Relaxed structures: Sc2BiSbSe4Te2

Biaxial strain was applied to a sheet of Sc2BiSbSe4Te2 in its plane. Positive strain is tensile. Only the atoms relaxed in the strained cells.

A sheet of Sc2BiSbSe4Te2, relaxed in PBEsol (VASP):
10
Lattice="4.0241 0.0018 0 -0.0031 6.97 0 0 0 19.8638" pbc="T T F"
Se 4.023 2.317 6.613
Se 2.009 5.815 6.598
Sc 2.011 1.157 7.838
Sc 4.022 4.65 7.816
Se 2.01 3.51 9.499
Se 4.021 6.947 9.523
Bi 4.023 2.321 11.437
Sb 2.009 5.819 11.48
Te 2.011 1.122 13.288
Te 4.022 4.69 13.265

A sheet of Sc2BiSbSe4Te2, -2% biaxial strain in its plane, relaxed in PBEsol (VASP):
10
Lattice="3.9439 0.0017 0 -0.003 6.8303 0 0 0 19.8638" pbc="T T F"
Se 3.943 2.268 6.537
Se 1.969 5.699 6.521
Sc 1.971 1.133 7.815
Sc 3.941 4.557 7.789
Se 1.97 3.442 9.494
Se 3.94 6.805 9.522
Bi 3.943 2.275 11.461
Sb 1.969 5.702 11.523
Te 3.941 4.588 13.339
Te 1.971 1.109 13.356

A sheet of Sc2BiSbSe4Te2, -1% biaxial strain in its plane, relaxed in PBEsol (VASP):
10
Lattice="3.9842 0.0018 0 -0.0031 6.9 0 0 0 19.8638" pbc="T T F"
Se 3.983 2.292 6.575
Se 1.989 5.757 6.559
Sc 1.991 1.145 7.827
Sc 3.982 4.603 7.803
Se 1.99 3.475 9.496
Se 3.981 6.876 9.524
Bi 3.983 2.298 11.45
Sb 1.989 5.76 11.501
Te 1.991 1.115 13.321
Te 3.982 4.64 13.301

A sheet of Sc2BiSbSe4Te2, +1% biaxial strain in its plane, relaxed in PBEsol (VASP):
10
Lattice="4.0647 0.0018 0 -0.0031 7.0394 0 0 0 19.8638" pbc="T T F"
Se 2.029 5.871 6.637
Se 4.063 2.341 6.651
Sc 2.031 1.168 7.848
Sc 4.062 4.696 7.831
Se 2.03 3.542 9.501
Se 4.061 7.02 9.523
Bi 4.063 2.343 11.426
Sb 2.029 5.877 11.46
Te 4.062 4.741 13.228
Te 2.031 1.129 13.254

A sheet of Sc2BiSbSe4Te2, +2% biaxial strain in its plane, relaxed in PBEsol (VASP):
10
Lattice="4.1049 0.0018 0 -0.0031 7.1091 0 0 0 19.8638" pbc="T T F"
Se 4.103 2.365 6.69
Se 2.049 5.928 6.677
Sc 4.102 4.743 7.845
Sc 2.051 1.18 7.859
Se 2.05 3.576 9.503
Se 4.101 7.091 9.522
Bi 4.103 2.366 11.412
Sb 2.049 5.936 11.44
Te 2.052 1.137 13.219
Te 4.102 4.791 13.19
